Relaxed structures: Ti2Ta2Ru2Co3Ni3

The Ni and Co atoms of Ti2Ta2Ru2Co3Ni3 were arranged in different patterns on the sites that they share. All patterns used one cell of 12 atoms with 6 of these sites, and the atoms and the lattice relaxed.

Ti2Ta2Ru2Co3Ni3 (R3m), unstable to distortion according to a learned potential, relaxed in r2SCAN:
{"group": "R3m", "cell": {"a": 4.722, "c": 24.258}, "sites": [["Co", "9b", 0.0017, 0.5008, 0.562], ["Ni", "9b", 0.167, 0.334, 0.395], ["Ru", "3a", 0, 0, 0.3117], ["Ru", "3a", 0, 0, 0.8126], ["Ta", "3a", 0, 0, 0.1278], ["Ta", "3a", 0, 0, 0.6212], ["Ti", "3a", 0, 0, 0.0025], ["Ti", "3a", 0, 0, 0.5033]]}

Ti2Ta2Ru2Co3Ni3 (R3m), unstable to distortion according to a learned potential, relaxed in PBEsol:
{"group": "R3m", "cell": {"a": 4.704, "c": 24.135}, "sites": [["Co", "9b", 0.1672, 0.3344, 0.7713], ["Ni", "9b", 0.0005, 0.5002, 0.9383], ["Ru", "3a", 0, 0, 0.1872], ["Ru", "3a", 0, 0, 0.6883], ["Ta", "3a", 0, 0, 0.3782], ["Ta", "3a", 0, 0, 0.8725], ["Ti", "3a", 0, 0, 0.4969], ["Ti", "3a", 0, 0, 0.9982]]}

Ti2Ta2Ru2Co3Ni3 (Cm), relaxed in PBEsol:
{"group": "Cm", "cell": {"a": 8.153, "b": 4.704, "c": 8.488, "beta": 108.7}, "sites": [["Co", "2a", 0.063, 0.5, 0.1793], ["Co", "4b", 0.3092, 0.2502, 0.6834], ["Ni", "2a", 0.059, 0, 0.6838], ["Ni", "4b", 0.3147, 0.2498, 0.1852], ["Ru", "2a", 0.3067, 0.5, 0.4351], ["Ru", "2a", 0.313, 0, 0.9342], ["Ta", "2a", 0.1206, 0, 0.3744], ["Ta", "2a", 0.1269, 0.5, 0.8683], ["Ti", "2a", 0.0077, 0, 0.0059], ["Ti", "2a", 0.497, 0, 0.5073]]}

Ti2Ta2Ru2Co3Ni3 (P1), relaxed in PBEsol:
12
Lattice="2.359 -4.0825 0.0032 -4.7064 0.0066 -0.0022 -2.3588 1.3672 -8.0337" pbc="T T T"
Ti -4.698 -2.692 -8.009
Co -2.269 -2.815 -6.811
Ni -1.163 -0.737 -6.478
Ni -3.503 -0.806 -6.379
Ta -0.016 -2.682 -5.024
Ru -4.757 0.247 -4.545
Ti -2.376 -1.333 -3.957
Co -0.02 -1.453 -2.79
Ni -1.186 -3.493 -2.44
Co 1.179 -3.483 -2.389
Ta -2.335 -1.316 -1.043
Ru -0.025 -2.497 -0.529
